Relaxed structures: Sc2RuCo

Films of Sc2RuCo with (110) faces were cut to different thicknesses. Each has the bulk's composition, and bare surfaces. The in-plane lattice was held at the bulk's, and all atoms relaxed.

Sc2RuCo (P4/mmm), relaxed in PBEsol:
{"group": "P4/mmm", "cell": {"a": 3.129, "c": 6.217}, "sites": [["Co", "1c", 0.5, 0.5, 0], ["Ru", "1d", 0.5, 0.5, 0.5], ["Sc", "2g", 0, 0, 0.2467]]}

The (110) surface of Sc2RuCo (P4/mmm), 4.4 Å film, spin-polarized, relaxed in r2SCAN:
8
Lattice="6.2821 0 0 0 4.4606 0 0 0 15.2107" pbc="T T F"
Sc 1.689 2.23 6.341
Sc 4.593 2.23 6.341
Ru 3.141 0 6.643
Co 0 0 7.066
Co 0 2.23 8.145
Ru 3.141 2.23 8.568
Sc 1.689 0 8.869
Sc 4.593 0 8.869

The (110) surface of Sc2RuCo (P4/mmm), 4.4 Å film, spin-polarized, relaxed in PBEsol:
8
Lattice="6.217 0 0 0 4.4245 0 0 0 15.2107" pbc="T T F"
Sc 1.629 2.212 6.371
Sc 4.588 2.212 6.371
Ru 3.108 0 6.68
Co 0 0 7.041
Co 0 2.212 8.17
Ru 3.108 2.212 8.53
Sc 1.629 0 8.84
Sc 4.588 0 8.84

The (110) surface of Sc2RuCo (P4/mmm), 6.6 Å film, relaxed in r2SCAN:
12
Lattice="6.2821 0 0 0 4.4606 0 0 0 17.4214" pbc="T T F"
Ru 3.141 0 6.534
Sc 1.563 2.23 6.489
Sc 4.719 2.23 6.489
Co 0 0 6.665
Sc 1.549 0 8.711
Sc 4.733 0 8.711
Co 0 2.23 8.711
Ru 3.141 2.23 8.711
Co 0 0 10.757
Ru 3.141 0 10.887
Sc 1.563 2.23 10.933
Sc 4.719 2.23 10.933

The (110) surface of Sc2RuCo (P4/mmm), 6.6 Å film, relaxed in PBEsol:
12
Lattice="6.217 0 0 0 4.4245 0 0 0 17.4214" pbc="T T F"
Sc 1.545 2.212 6.495
Sc 4.671 2.212 6.495
Ru 3.108 0 6.568
Co 0 0 6.678
Sc 1.529 0 8.711
Sc 4.688 0 8.711
Co 0 2.212 8.711
Ru 3.108 2.212 8.711
Co 0 0 10.743
Ru 3.108 0 10.854
Sc 1.545 2.212 10.927
Sc 4.671 2.212 10.927

The (110) surface of Sc2RuCo (P4/mmm), 8.8 Å film, relaxed in r2SCAN:
16
Lattice="6.2821 0 0 0 4.4606 0 0 0 19.6321" pbc="T T F"
Ru 3.141 0 6.523
Sc 1.563 2.23 6.485
Sc 4.719 2.23 6.485
Co 0 0 6.689
Co 0 2.23 8.636
Sc 1.55 0 8.71
Sc 4.732 0 8.71
Ru 3.141 2.23 8.683
Ru 3.141 0 10.949
Sc 1.55 2.23 10.922
Sc 4.732 2.23 10.922
Co 0 0 10.996
Co 0 2.23 12.943
Sc 1.563 0 13.147
Sc 4.719 0 13.147
Ru 3.141 2.23 13.109

The (110) surface of Sc2RuCo (P4/mmm), 8.8 Å film, relaxed in PBEsol:
16
Lattice="6.217 0 0 0 4.4245 0 0 0 19.6321" pbc="T T F"
Sc 1.546 2.212 6.503
Sc 4.671 2.212 6.503
Ru 3.108 0 6.569
Co 0 0 6.716
Co 0 2.212 8.622
Sc 1.529 0 8.72
Sc 4.688 0 8.72
Ru 3.108 2.212 8.686
Ru 3.108 0 10.946
Sc 1.529 2.212 10.912
Sc 4.688 2.212 10.912
Co 0 0 11.01
Co 0 2.212 12.916
Sc 1.546 0 13.129
Sc 4.671 0 13.129
Ru 3.108 2.212 13.064

The (110) surface of Sc2RuCo (P4/mmm), 11.1 Å film, relaxed in r2SCAN:
20
Lattice="6.2821 0 0 0 4.4606 0 0 0 21.8428" pbc="T T F"
Ru 3.141 0 6.51
Sc 1.567 2.23 6.483
Sc 4.715 2.23 6.483
Co 0 0 6.687
Co 0 2.23 8.64
Sc 1.556 0 8.704
Sc 4.726 0 8.704
Ru 3.141 2.23 8.675
Co 0 0 10.921
Ru 3.141 0 10.921
Sc 1.549 2.23 10.921
Sc 4.733 2.23 10.921
Sc 1.556 0 13.139
Sc 4.726 0 13.139
Co 0 2.23 13.203
Ru 3.141 2.23 13.168
Co 0 0 15.156
Ru 3.141 0 15.333
Sc 1.567 2.23 15.36
Sc 4.715 2.23 15.36

The (110) surface of Sc2RuCo (P4/mmm), 11.1 Å film, relaxed in PBEsol:
20
Lattice="6.217 0 0 0 4.4245 0 0 0 21.8428" pbc="T T F"
Sc 1.549 2.212 6.506
Sc 4.668 2.212 6.506
Ru 3.108 0 6.564
Co 0 0 6.727
Co 0 2.212 8.638
Sc 1.535 0 8.723
Sc 4.682 0 8.723
Ru 3.108 2.212 8.688
Co 0 0 10.921
Ru 3.108 0 10.921
Sc 1.528 2.212 10.921
Sc 4.689 2.212 10.921
Sc 1.535 0 13.12
Sc 4.682 0 13.12
Co 0 2.212 13.205
Ru 3.108 2.212 13.155
Co 0 0 15.116
Ru 3.108 0 15.279
Sc 1.549 2.212 15.337
Sc 4.668 2.212 15.337
